Relaxed structures: LaPt2Zn2

In LaPt2Zn2, one Zn atom in 12 was replaced by Mg or Ag. All runs used one cell of 30 atoms, in which the atoms and the lattice relaxed.

LaPt2Zn2 (P2/m), relaxed in r2SCAN:
{"group": "P2/m", "cell": {"a": 4.147, "b": 4.166, "c": 5.668, "beta": 90.03}, "sites": [["La", "1a", 0, 0, 0], ["Pt", "2n", 0.5, 0.5, 0.2367], ["Zn", "1f", 0, 0.5, 0.5], ["Zn", "1g", 0.5, 0, 0.5]]}

LaPt2Zn2 (P2/m), relaxed in PBEsol:
{"group": "P2/m", "cell": {"a": 4.115, "b": 4.128, "c": 5.63, "beta": 90.03}, "sites": [["La", "1a", 0, 0, 0], ["Pt", "2n", 0.4999, 0.5, 0.2347], ["Zn", "1f", 0, 0.5, 0.5], ["Zn", "1g", 0.5, 0, 0.5]]}

LaPt2Zn2 (P2/m), relaxed in r2SCAN+SOC:
{"group": "P2/m", "cell": {"a": 4.157, "b": 4.168, "c": 5.641, "beta": 90.04}, "sites": [["La", "1a", 0, 0, 0], ["Pt", "2n", 0.4998, 0.5, 0.2371], ["Zn", "1f", 0, 0.5, 0.5], ["Zn", "1g", 0.5, 0, 0.5]]}

Mg substituting for Zn in LaPt2Zn2 (P2/m), 1 in 12, relaxed in r2SCAN:
{"group": "C2/m", "cell": {"a": 14.091, "b": 8.331, "c": 12.107, "beta": 123.73}, "sites": [["La", "4e", 0.25, 0.25, 0], ["La", "8j", 0.0838, 0.2507, 0.3319], ["Mg", "2c", 0, 0, 0.5], ["Pt", "4i", 0.0432, 0, 0.9123], ["Pt", "4i", 0.044, 0.5, 0.9115], ["Pt", "4i", 0.1232, 0.5, 0.7548], ["Pt", "4i", 0.1263, 0, 0.7594], ["Pt", "4i", 0.2113, 0.5, 0.58], ["Pt", "4i", 0.2151, 0, 0.5824], ["Zn", "2d", 0, 0.5, 0.5], ["Zn", "4g", 0, 0.2504, 0], ["Zn", "4i", 0.165, 0.5, 0.1645], ["Zn", "4i", 0.1668, 0, 0.1663], ["Zn", "8j", 0.1667, 0.2498, 0.667]]}

Mg substituting for Zn in LaPt2Zn2 (P2/m), 1 in 12, relaxed in PBEsol:
{"group": "C2/m", "cell": {"a": 13.998, "b": 8.247, "c": 12.027, "beta": 123.75}, "sites": [["La", "4e", 0.25, 0.25, 0], ["La", "8j", 0.0836, 0.2506, 0.3319], ["Mg", "2c", 0, 0, 0.5], ["Pt", "4i", 0.0433, 0, 0.9114], ["Pt", "4i", 0.0444, 0.5, 0.9106], ["Pt", "4i", 0.1228, 0.5, 0.7551], ["Pt", "4i", 0.1265, 0, 0.7607], ["Pt", "4i", 0.2115, 0.5, 0.5793], ["Pt", "4i", 0.216, 0, 0.5822], ["Zn", "2d", 0, 0.5, 0.5], ["Zn", "4g", 0, 0.2506, 0], ["Zn", "4i", 0.1646, 0.5, 0.1642], ["Zn", "4i", 0.1668, 0, 0.1661], ["Zn", "8j", 0.1683, 0.2497, 0.6684]]}

Mg substituting for Zn in LaPt2Zn2 (P2/m), 1 in 12, relaxed in r2SCAN+SOC:
{"group": "C2/m", "cell": {"a": 14.061, "b": 8.332, "c": 12.057, "beta": 123.39}, "sites": [["La", "4e", 0.25, 0.25, 0], ["La", "8j", 0.0838, 0.2506, 0.3319], ["Mg", "2c", 0, 0, 0.5], ["Pt", "4i", 0.0431, 0, 0.9124], ["Pt", "4i", 0.0439, 0.5, 0.9116], ["Pt", "4i", 0.1233, 0.5, 0.7547], ["Pt", "4i", 0.1264, 0, 0.7595], ["Pt", "4i", 0.2111, 0.5, 0.58], ["Pt", "4i", 0.215, 0, 0.5824], ["Zn", "2d", 0, 0.5, 0.5], ["Zn", "4g", 0, 0.2505, 0], ["Zn", "4i", 0.165, 0.5, 0.1645], ["Zn", "4i", 0.1669, 0, 0.1663], ["Zn", "8j", 0.1666, 0.2497, 0.6668]]}

Mg substituting for Zn in LaPt2Zn2 (P2/m), 1 in 12, relaxed in HSE06:
{"group": "C2/m", "cell": {"a": 14.13, "b": 8.365, "c": 12.144, "beta": 123.8}, "sites": [["La", "4e", 0.25, 0.25, 0], ["La", "8j", 0.0837, 0.2507, 0.3321], ["Mg", "2c", 0, 0, 0.5], ["Pt", "4i", 0.0434, 0, 0.9121], ["Pt", "4i", 0.044, 0.5, 0.9115], ["Pt", "4i", 0.123, 0.5, 0.7549], ["Pt", "4i", 0.1257, 0, 0.7587], ["Pt", "4i", 0.2112, 0.5, 0.5795], ["Pt", "4i", 0.2143, 0, 0.5817], ["Zn", "2d", 0, 0.5, 0.5], ["Zn", "4g", 0, 0.2502, 0], ["Zn", "4i", 0.1652, 0.5, 0.1649], ["Zn", "4i", 0.1668, 0, 0.1663], ["Zn", "8j", 0.1673, 0.2501, 0.6675]]}

Ag substituting for Zn in LaPt2Zn2 (P2/m), 1 in 12, relaxed in r2SCAN:
{"group": "C2/m", "cell": {"a": 14.143, "b": 8.241, "c": 12.144, "beta": 123.41}, "sites": [["Ag", "2c", 0, 0, 0.5], ["La", "4e", 0.25, 0.25, 0], ["La", "8j", 0.0821, 0.248, 0.3349], ["Pt", "4i", 0.043, 0, 0.9136], ["Pt", "4i", 0.0447, 0.5, 0.9095], ["Pt", "4i", 0.1232, 0.5, 0.7528], ["Pt", "4i", 0.1329, 0, 0.7696], ["Pt", "4i", 0.2097, 0.5, 0.5809], ["Pt", "4i", 0.2253, 0, 0.5878], ["Zn", "2d", 0, 0.5, 0.5], ["Zn", "4g", 0, 0.252, 0], ["Zn", "4i", 0.1617, 0.5, 0.162], ["Zn", "4i", 0.1667, 0, 0.1671], ["Zn", "8j", 0.1675, 0.2452, 0.667]]}

Ag substituting for Zn in LaPt2Zn2 (P2/m), 1 in 12, relaxed in PBEsol:
{"group": "C2/m", "cell": {"a": 14.045, "b": 8.164, "c": 12.07, "beta": 123.57}, "sites": [["Ag", "2c", 0, 0, 0.5], ["La", "4e", 0.25, 0.25, 0], ["La", "8j", 0.082, 0.2474, 0.3351], ["Pt", "4i", 0.0433, 0, 0.9132], ["Pt", "4i", 0.045, 0.5, 0.9088], ["Pt", "4i", 0.1229, 0.5, 0.7535], ["Pt", "4i", 0.1319, 0, 0.7697], ["Pt", "4i", 0.21, 0.5, 0.5804], ["Pt", "4i", 0.225, 0, 0.5865], ["Zn", "2d", 0, 0.5, 0.5], ["Zn", "4g", 0, 0.2523, 0], ["Zn", "4i", 0.1621, 0.5, 0.1623], ["Zn", "4i", 0.1669, 0, 0.1671], ["Zn", "8j", 0.1666, 0.2451, 0.6663]]}

Ag substituting for Zn in LaPt2Zn2 (P2/m), 1 in 12, relaxed in r2SCAN+SOC:
{"group": "C2/m", "cell": {"a": 14.109, "b": 8.254, "c": 12.087, "beta": 123.07}, "sites": [["Ag", "2c", 0, 0, 0.5], ["La", "4e", 0.25, 0.25, 0], ["La", "8j", 0.082, 0.2479, 0.3348], ["Pt", "4i", 0.043, 0, 0.9137], ["Pt", "4i", 0.0445, 0.5, 0.9097], ["Pt", "4i", 0.1233, 0.5, 0.7528], ["Pt", "4i", 0.133, 0, 0.7692], ["Pt", "4i", 0.2095, 0.5, 0.5807], ["Pt", "4i", 0.2247, 0, 0.5878], ["Zn", "2d", 0, 0.5, 0.5], ["Zn", "4g", 0, 0.2519, 0], ["Zn", "4i", 0.1618, 0.5, 0.162], ["Zn", "4i", 0.1667, 0, 0.1671], ["Zn", "8j", 0.1676, 0.2455, 0.6671]]}

Ag substituting for Zn in LaPt2Zn2 (P2/m), 1 in 12, relaxed in HSE06:
{"group": "C2/m", "cell": {"a": 14.192, "b": 8.263, "c": 12.193, "beta": 123.5}, "sites": [["Ag", "2c", 0, 0, 0.5], ["La", "4e", 0.25, 0.25, 0], ["La", "8j", 0.082, 0.2482, 0.3349], ["Pt", "4i", 0.0437, 0, 0.9138], ["Pt", "4i", 0.0448, 0.5, 0.9097], ["Pt", "4i", 0.1231, 0.5, 0.7533], ["Pt", "4i", 0.1325, 0, 0.7694], ["Pt", "4i", 0.2095, 0.5, 0.5805], ["Pt", "4i", 0.225, 0, 0.5871], ["Zn", "2d", 0, 0.5, 0.5], ["Zn", "4g", 0, 0.2516, 0], ["Zn", "4i", 0.1619, 0.5, 0.1624], ["Zn", "4i", 0.1666, 0, 0.1673], ["Zn", "8j", 0.1677, 0.2453, 0.6672]]}

Ag substituting for Zn in LaPt2Zn2 (P2/m), 1 in 12, relaxed in HISS:
{"group": "C2/m", "cell": {"a": 14.17, "b": 8.256, "c": 12.168, "beta": 123.42}, "sites": [["Ag", "2c", 0, 0, 0.5], ["La", "4e", 0.25, 0.25, 0], ["La", "8j", 0.0818, 0.2481, 0.335], ["Pt", "4i", 0.0436, 0, 0.9142], ["Pt", "4i", 0.0446, 0.5, 0.9103], ["Pt", "4i", 0.1235, 0.5, 0.753], ["Pt", "4i", 0.1332, 0, 0.7691], ["Pt", "4i", 0.2093, 0.5, 0.5808], ["Pt", "4i", 0.225, 0, 0.588], ["Zn", "2d", 0, 0.5, 0.5], ["Zn", "4g", 0, 0.2513, 0], ["Zn", "4i", 0.1616, 0.5, 0.1621], ["Zn", "4i", 0.1664, 0, 0.1673], ["Zn", "8j", 0.1682, 0.2455, 0.6676]]}
